Relaxed structures: Pt4Pd3Sb

In Pt4Pd3Sb, one Sb atom in 4 was replaced by Ge, Sn or Pb. All runs used one cell of 32 atoms, in which the atoms and the lattice relaxed.

Pt4Pd3Sb (C2/m), relaxed in r2SCAN:
{"group": "C2/m", "cell": {"a": 5.664, "b": 5.664, "c": 8.328, "beta": 109.84}, "sites": [["Pd", "2a", 0, 0, 0], ["Pd", "4i", 0.2487, 0, 0.4974], ["Pt", "8j", 0.1244, 0.25, 0.7486], ["Sb", "2b", 0, 0.5, 0]]}

Pt4Pd3Sb (C2/m), relaxed in PBEsol:
{"group": "C2/m", "cell": {"a": 5.62, "b": 5.619, "c": 8.298, "beta": 109.76}, "sites": [["Pd", "2a", 0, 0, 0], ["Pd", "4i", 0.2487, 0, 0.4975], ["Pt", "8j", 0.1237, 0.25, 0.7474], ["Sb", "2b", 0, 0.5, 0]]}

Pt4Pd3Sb (C2/m), relaxed in HSE06:
{"group": "C2/m", "cell": {"a": 5.637, "b": 5.641, "c": 8.316, "beta": 109.76}, "sites": [["Pd", "2a", 0, 0, 0], ["Pd", "4i", 0.2493, 0, 0.4985], ["Pt", "8j", 0.1254, 0.2499, 0.7505], ["Sb", "2b", 0, 0.5, 0]]}

Pt4Pd3Sb (C2/m), relaxed in HSEsol:
{"group": "C2/m", "cell": {"a": 5.588, "b": 5.591, "c": 8.244, "beta": 109.77}, "sites": [["Pd", "2a", 0, 0, 0], ["Pd", "4i", 0.2493, 0, 0.4987], ["Pt", "8j", 0.125, 0.25, 0.75], ["Sb", "2b", 0, 0.5, 0]]}

Ge substituting for Sb in Pt4Pd3Sb (C2/m), 1 in 4, relaxed in r2SCAN:
{"group": "C2/m", "cell": {"a": 11.287, "b": 11.289, "c": 8.3, "beta": 109.91}, "sites": [["Ge", "2b", 0, 0.5, 0], ["Pd", "4g", 0, 0.2537, 0], ["Pd", "4i", 0.1258, 0, 0.5019], ["Pd", "4i", 0.126, 0.5, 0.5051], ["Pd", "4i", 0.2463, 0.5, 0.9999], ["Pd", "8j", 0.1244, 0.2503, 0.4978], ["Pt", "8j", 0.0605, 0.3769, 0.7514], ["Pt", "8j", 0.0632, 0.1256, 0.7502], ["Pt", "8j", 0.1854, 0.3771, 0.2492], ["Pt", "8j", 0.1878, 0.1259, 0.2493], ["Sb", "2a", 0, 0, 0], ["Sb", "4e", 0.25, 0.25, 0]]}

Ge substituting for Sb in Pt4Pd3Sb (C2/m), 1 in 4, relaxed in PBEsol:
{"group": "C2/m", "cell": {"a": 11.196, "b": 11.196, "c": 8.275, "beta": 109.8}, "sites": [["Ge", "2a", 0, 0, 0], ["Pd", "4g", 0, 0.2457, 0], ["Pd", "4i", 0.1256, 0.5, 0.5018], ["Pd", "4i", 0.126, 0, 0.5049], ["Pd", "4i", 0.2457, 0, 0.9998], ["Pd", "8j", 0.1245, 0.2498, 0.4979], ["Pt", "8j", 0.0603, 0.1233, 0.7498], ["Pt", "8j", 0.0629, 0.3745, 0.7492], ["Pt", "8j", 0.1859, 0.1231, 0.2507], ["Pt", "8j", 0.188, 0.3742, 0.2504], ["Sb", "2b", 0, 0.5, 0], ["Sb", "4e", 0.25, 0.25, 0]]}

Ge substituting for Sb in Pt4Pd3Sb (C2/m), 1 in 4, relaxed in HSE06:
{"group": "C2/m", "cell": {"a": 11.232, "b": 11.238, "c": 8.298, "beta": 109.85}, "sites": [["Ge", "2b", 0, 0.5, 0], ["Pd", "4g", 0, 0.2522, 0], ["Pd", "4i", 0.1254, 0.5, 0.5034], ["Pd", "4i", 0.1256, 0, 0.5005], ["Pd", "4i", 0.2478, 0.5, 0.0001], ["Pd", "8j", 0.1248, 0.2505, 0.4991], ["Pt", "8j", 0.0611, 0.377, 0.7537], ["Pt", "8j", 0.0635, 0.1257, 0.7512], ["Pt", "8j", 0.1848, 0.377, 0.2469], ["Pt", "8j", 0.1877, 0.1259, 0.2481], ["Sb", "2a", 0, 0, 0], ["Sb", "4e", 0.25, 0.25, 0]]}

Sn substituting for Sb in Pt4Pd3Sb (C2/m), 1 in 4, relaxed in r2SCAN:
{"group": "C2/m", "cell": {"a": 11.302, "b": 11.304, "c": 8.348, "beta": 109.83}, "sites": [["Pd", "4g", 0, 0.2517, 0], ["Pd", "4i", 0.1252, 0, 0.5017], ["Pd", "4i", 0.1261, 0.5, 0.5033], ["Pd", "4i", 0.2483, 0.5, 0], ["Pd", "8j", 0.1243, 0.2498, 0.4974], ["Pt", "8j", 0.0617, 0.3752, 0.748], ["Pt", "8j", 0.0625, 0.1251, 0.7496], ["Pt", "8j", 0.1877, 0.1252, 0.2503], ["Pt", "8j", 0.1879, 0.3752, 0.252], ["Sb", "2a", 0, 0, 0], ["Sb", "4e", 0.25, 0.25, 0], ["Sn", "2b", 0, 0.5, 0]]}

Sn substituting for Sb in Pt4Pd3Sb (C2/m), 1 in 4, relaxed in PBEsol:
{"group": "C2/m", "cell": {"a": 11.216, "b": 11.216, "c": 8.316, "beta": 109.74}, "sites": [["Pd", "4g", 0, 0.2487, 0], ["Pd", "4i", 0.1252, 0.5, 0.5018], ["Pd", "4i", 0.126, 0, 0.5031], ["Pd", "4i", 0.2487, 0, 0], ["Pd", "8j", 0.1244, 0.2502, 0.4976], ["Pt", "8j", 0.0615, 0.1248, 0.747], ["Pt", "8j", 0.0622, 0.3749, 0.7482], ["Pt", "8j", 0.188, 0.3748, 0.2518], ["Pt", "8j", 0.1881, 0.1248, 0.253], ["Sb", "2b", 0, 0.5, 0], ["Sb", "4e", 0.25, 0.25, 0], ["Sn", "2a", 0, 0, 0]]}

Sn substituting for Sb in Pt4Pd3Sb (C2/m), 1 in 4, relaxed in HSE06:
{"group": "C2/m", "cell": {"a": 11.243, "b": 11.246, "c": 8.355, "beta": 109.74}, "sites": [["Pd", "4g", 0, 0.2516, 0], ["Pd", "4i", 0.1249, 0, 0.5005], ["Pd", "4i", 0.1256, 0.5, 0.5015], ["Pd", "4i", 0.2484, 0.5, 0.0001], ["Pd", "8j", 0.1246, 0.2498, 0.4986], ["Pt", "8j", 0.0624, 0.375, 0.7495], ["Pt", "8j", 0.0629, 0.125, 0.7514], ["Pt", "8j", 0.1872, 0.1251, 0.2484], ["Pt", "8j", 0.1877, 0.3749, 0.2506], ["Sb", "2a", 0, 0, 0], ["Sb", "4e", 0.25, 0.25, 0], ["Sn", "2b", 0, 0.5, 0]]}

Pb substituting for Sb in Pt4Pd3Sb (C2/m), 1 in 4, relaxed in r2SCAN:
{"group": "C2/m", "cell": {"a": 11.321, "b": 11.322, "c": 8.375, "beta": 109.79}, "sites": [["Pb", "2b", 0, 0.5, 0], ["Pd", "4g", 0, 0.2488, 0], ["Pd", "4i", 0.1252, 0, 0.5026], ["Pd", "4i", 0.1257, 0.5, 0.5009], ["Pd", "4i", 0.2488, 0, 0.0006], ["Pd", "8j", 0.124, 0.2495, 0.4962], ["Pt", "8j", 0.0618, 0.1245, 0.7488], ["Pt", "8j", 0.0629, 0.3735, 0.7451], ["Pt", "8j", 0.1877, 0.1246, 0.2521], ["Pt", "8j", 0.1903, 0.3734, 0.254], ["Sb", "2a", 0, 0, 0], ["Sb", "4e", 0.25, 0.25, 0]]}

Pb substituting for Sb in Pt4Pd3Sb (C2/m), 1 in 4, relaxed in PBEsol:
{"group": "C2/m", "cell": {"a": 11.232, "b": 11.232, "c": 8.341, "beta": 109.7}, "sites": [["Pb", "2a", 0, 0, 0], ["Pd", "4g", 0, 0.2516, 0], ["Pd", "4i", 0.1252, 0.5, 0.5024], ["Pd", "4i", 0.1258, 0, 0.5012], ["Pd", "4i", 0.2485, 0.5, 0.0004], ["Pd", "8j", 0.1241, 0.2504, 0.4966], ["Pt", "8j", 0.0616, 0.3753, 0.7473], ["Pt", "8j", 0.0625, 0.1263, 0.7444], ["Pt", "8j", 0.1881, 0.3753, 0.2535], ["Pt", "8j", 0.1902, 0.1263, 0.2549], ["Sb", "2b", 0, 0.5, 0], ["Sb", "4e", 0.25, 0.25, 0]]}

Pb substituting for Sb in Pt4Pd3Sb (C2/m), 1 in 4, relaxed in HSE06:
{"group": "C2/m", "cell": {"a": 11.261, "b": 11.264, "c": 8.378, "beta": 109.71}, "sites": [["Pb", "2b", 0, 0.5, 0], ["Pd", "4g", 0, 0.249, 0], ["Pd", "4i", 0.1249, 0, 0.5014], ["Pd", "4i", 0.1254, 0.5, 0.4993], ["Pd", "4i", 0.2491, 0, 0.0004], ["Pd", "8j", 0.1244, 0.2495, 0.4976], ["Pt", "8j", 0.0622, 0.1244, 0.7507], ["Pt", "8j", 0.0635, 0.3733, 0.747], ["Pt", "8j", 0.1871, 0.1244, 0.2501], ["Pt", "8j", 0.19, 0.3732, 0.2521], ["Sb", "2a", 0, 0, 0], ["Sb", "4e", 0.25, 0.25, 0]]}

Pb substituting for Sb in Pt4Pd3Sb (C2/m), 1 in 4, relaxed in HSEsol:
{"group": "C2/m", "cell": {"a": 11.165, "b": 11.167, "c": 8.299, "beta": 109.72}, "sites": [["Pb", "2b", 0, 0.5, 0], ["Pd", "4g", 0, 0.249, 0], ["Pd", "4i", 0.1248, 0, 0.5012], ["Pd", "4i", 0.1254, 0.5, 0.4995], ["Pd", "4i", 0.249, 0, 0.0002], ["Pd", "8j", 0.1244, 0.2495, 0.4978], ["Pt", "8j", 0.0621, 0.1245, 0.75], ["Pt", "8j", 0.0633, 0.3735, 0.7465], ["Pt", "8j", 0.1873, 0.1245, 0.2506], ["Pt", "8j", 0.1899, 0.3734, 0.2527], ["Sb", "2a", 0, 0, 0], ["Sb", "4e", 0.25, 0.25, 0]]}
